Tetragonal Ba3Ca3InBiO2 from first principles

This crystal was derived from Ba6GaBiO2 (P4/mmm; itself made from Ca3PbO by substitution) by replacing 50% of the Ba by Sr in an ordered pattern, then replacing Sr by Ca, then replacing Ga by In.

r2SCAN: meta-GGA DFT (our DFT code), gave the structure
PBE: plane-wave DFT (our DFT code), relaxed for itself
SevenNet-0: machine-learned potential, relaxed for itself
LAK: meta-GGA DFT (VASP), relaxed for itself

Computing times, on virtual CPUs of a shared Intel Xeon (Granite Rapids) server
Method | k-points | One run
r2SCAN (our DFT code) | 6×6×3 | 54 s on 1 CPU
r2SCAN (VASP) | 6×6×3 | not given
PBE (our DFT code) | 6×6×3 | 26 s on 1 CPU
LAK (VASP) | 6×6×3 | not given
SevenNet-0 | n/a | under 1 s on 1 CPU
One run is the wall time to compute the 10-atom cell from scratch, at fixed geometry with those k-points, plus any analysis of its bands, orbitals and charges, which differs between methods.

The density of states is a broadened average over interpolated bands, and can be 20% or more from the value at the Fermi level itself. The orbitals' densities at the program's own Fermi level add up to more than the r2SCAN density of states. Two such values in three are over 10% too low, and some by half.

Tetragonal, P-4m2 (No. 115), with a = 5.214 Å, c = 10.324 Å
O 2f (1/2, 1/2, 0.2792)
In 1a (0, 0, 0)
Ca 2g (1/2, 0, 0.2609), 1c (1/2, 1/2, 1/2)
Ba 1b (1/2, 1/2, 0), 2g (0, 1/2, 0.2387)
Bi 1d (0, 0, 1/2)

Property | r2SCAN | PBE | SevenNet-0 | LAK
Formation energy (eV/atom) | −1.576 | −1.393 | −1.490 | n/a
Volume per atom (Å³) | 28.07 | 28.58 | 28.92 | 29.39
Density of states at E_F (states/eV per atom) | 0.15 | 0.23 | n/a | n/a
Highest phonon at Γ (cm⁻¹) | n/a | 345 | 320 | n/a

It has no band gap in r2SCAN. LDA in the program VASP disagrees on the volume per atom, giving 25.89 Å³.

At 0 K, PBE finds it unstable, with imaginary vibration at the zone centre (down to 126i cm⁻¹).